Relaxed structures: Ti3Sn

Films of Ti3Sn with (0001) faces were cut to different thicknesses. Each has the bulk's composition, and bare surfaces. The in-plane lattice was held at the bulk's, and all atoms relaxed.

The (0001) surface of Ti3Sn (P63/mmc), 4.8 Å film, relaxed in PBE (VASP):
8
Lattice="5.9118 0 0 -2.9559 5.1198 0 0 0 15.3785" pbc="T T F"
Sn 0 3.413 6.178
Ti 1.538 0.888 6.685
Ti 4.374 0.888 6.685
Ti 2.956 3.344 6.685
Ti 0 1.776 8.694
Ti -1.418 4.232 8.694
Ti 1.418 4.232 8.694
Sn 2.956 1.707 9.2

The (0001) surface of Ti3Sn (P63/mmc), 7.1 Å film, relaxed in PBE (VASP):
12
Lattice="5.9118 0 0 -2.9559 5.1198 0 0 0 17.757" pbc="T T F"
Sn 0 3.413 6.24
Ti 1.481 0.855 6.591
Ti 4.43 0.855 6.591
Ti 2.956 3.409 6.591
Ti 0 1.677 8.878
Sn 2.956 1.707 8.878
Ti -1.503 4.281 8.878
Ti 1.503 4.281 8.878
Ti 1.481 0.855 11.166
Ti 4.43 0.855 11.166
Ti 2.956 3.409 11.166
Sn 0 3.413 11.517

The (0001) surface of Ti3Sn (P63/mmc), 9.5 Å film, relaxed in PBE (VASP):
16
Lattice="5.9118 0 0 -2.9559 5.1198 0 0 0 20.1355" pbc="T T F"
Sn 0 3.413 6.21
Ti 1.511 0.873 6.625
Ti 4.4 0.873 6.625
Ti 2.956 3.374 6.625
Ti 0 1.677 8.803
Ti -1.504 4.282 8.803
Ti 1.504 4.282 8.803
Sn 2.956 1.707 8.963
Sn 0 3.413 11.172
Ti 1.452 0.838 11.332
Ti 4.46 0.838 11.332
Ti 2.956 3.443 11.332
Ti 0 1.745 13.511
Ti -1.444 4.247 13.511
Ti 1.444 4.247 13.511
Sn 2.956 1.707 13.925
